Relaxed structures: Ni8CuRhAl10

Biaxial strain was applied to Ni8CuRhAl10 in the (001) plane. Positive strain is tensile. The atoms and the rest of the lattice relaxed, so that the only stress is the imposed one.

Ni8CuRhAl10 (I4/mmm), +1.5% biaxial strain in the (001) plane, relaxed in r2SCAN (VASP):
{"group": "I4/mmm", "cell": {"a": 4.123, "c": 28.545}, "sites": [["Al", "4d", 0, 0.5, 0.25], ["Al", "8g", 0, 0.5, 0.0538], ["Al", "8g", 0, 0.5, 0.1518], ["Cu", "2a", 0, 0, 0], ["Ni", "4e", 0, 0, 0.1033], ["Ni", "4e", 0, 0, 0.2012], ["Ni", "4e", 0, 0, 0.2992], ["Ni", "4e", 0, 0, 0.3978], ["Rh", "2b", 0, 0, 0.5]]}

Ni8CuRhAl10 (I4/mmm), +1.5% biaxial strain in the (001) plane, relaxed in PBEsol (VASP):
{"group": "I4/mmm", "cell": {"a": 4.122, "c": 28.535}, "sites": [["Al", "4d", 0, 0.5, 0.25], ["Al", "8g", 0, 0.5, 0.0537], ["Al", "8g", 0, 0.5, 0.1518], ["Cu", "2a", 0, 0, 0], ["Ni", "4e", 0, 0, 0.1032], ["Ni", "4e", 0, 0, 0.2012], ["Ni", "4e", 0, 0, 0.2992], ["Ni", "4e", 0, 0, 0.3979], ["Rh", "2b", 0, 0, 0.5]]}

Ni8CuRhAl10 (I4/mmm), +3% biaxial strain in the (001) plane, relaxed in r2SCAN (VASP):
{"group": "I4/mmm", "cell": {"a": 4.184, "c": 28.056}, "sites": [["Al", "4d", 0, 0.5, 0.25], ["Al", "8g", 0, 0.5, 0.0535], ["Al", "8g", 0, 0.5, 0.1517], ["Cu", "2a", 0, 0, 0], ["Ni", "4e", 0, 0, 0.1031], ["Ni", "4e", 0, 0, 0.2015], ["Ni", "4e", 0, 0, 0.2996], ["Ni", "4e", 0, 0, 0.3978], ["Rh", "2b", 0, 0, 0.5]]}

Ni8CuRhAl10 (I4/mmm), +3% biaxial strain in the (001) plane, relaxed in PBEsol (VASP):
{"group": "I4/mmm", "cell": {"a": 4.183, "c": 28.045}, "sites": [["Al", "4d", 0, 0.5, 0.25], ["Al", "8g", 0, 0.5, 0.0534], ["Al", "8g", 0, 0.5, 0.1516], ["Cu", "2a", 0, 0, 0], ["Ni", "4e", 0, 0, 0.103], ["Ni", "4e", 0, 0, 0.2014], ["Ni", "4e", 0, 0, 0.2996], ["Ni", "4e", 0, 0, 0.398], ["Rh", "2b", 0, 0, 0.5]]}

Ni8CuRhAl10 (I4/mmm), +4.5% biaxial strain in the (001) plane, relaxed in r2SCAN (VASP):
{"group": "I4/mmm", "cell": {"a": 4.245, "c": 27.655}, "sites": [["Al", "4d", 0, 0.5, 0.25], ["Al", "8g", 0, 0.5, 0.0531], ["Al", "8g", 0, 0.5, 0.1515], ["Cu", "2a", 0, 0, 0], ["Ni", "4e", 0, 0, 0.1029], ["Ni", "4e", 0, 0, 0.2016], ["Ni", "4e", 0, 0, 0.2998], ["Ni", "4e", 0, 0, 0.3978], ["Rh", "2b", 0, 0, 0.5]]}

Ni8CuRhAl10 (I4/mmm), +4.5% biaxial strain in the (001) plane, relaxed in PBEsol (VASP):
{"group": "I4/mmm", "cell": {"a": 4.244, "c": 27.631}, "sites": [["Al", "4d", 0, 0.5, 0.25], ["Al", "8g", 0, 0.5, 0.053], ["Al", "8g", 0, 0.5, 0.1515], ["Cu", "2a", 0, 0, 0], ["Ni", "4e", 0, 0, 0.1028], ["Ni", "4e", 0, 0, 0.2016], ["Ni", "4e", 0, 0, 0.2999], ["Ni", "4e", 0, 0, 0.398], ["Rh", "2b", 0, 0, 0.5]]}

Ni8CuRhAl10 (I4/mmm), +4.5% biaxial strain in the (001) plane, other dimensions held, relaxed in r2SCAN (VASP):
{"group": "I4/mmm", "cell": {"a": 4.245, "c": 29.099}, "sites": [["Al", "4d", 0, 0.5, 0.25], ["Al", "8g", 0, 0.5, 0.0537], ["Al", "8g", 0, 0.5, 0.1518], ["Cu", "2a", 0, 0, 0], ["Ni", "4e", 0, 0, 0.1034], ["Ni", "4e", 0, 0, 0.2014], ["Ni", "4e", 0, 0, 0.2993], ["Ni", "4e", 0, 0, 0.3979], ["Rh", "2b", 0, 0, 0.5]]}

Ni8CuRhAl10 (I4/mmm), +4.5% biaxial strain in the (001) plane, other dimensions held, relaxed in PBEsol (VASP):
{"group": "I4/mmm", "cell": {"a": 4.244, "c": 29.112}, "sites": [["Al", "4d", 0, 0.5, 0.25], ["Al", "8g", 0, 0.5, 0.0535], ["Al", "8g", 0, 0.5, 0.1517], ["Cu", "2a", 0, 0, 0], ["Ni", "4e", 0, 0, 0.1034], ["Ni", "4e", 0, 0, 0.2013], ["Ni", "4e", 0, 0, 0.2994], ["Ni", "4e", 0, 0, 0.3981], ["Rh", "2b", 0, 0, 0.5]]}
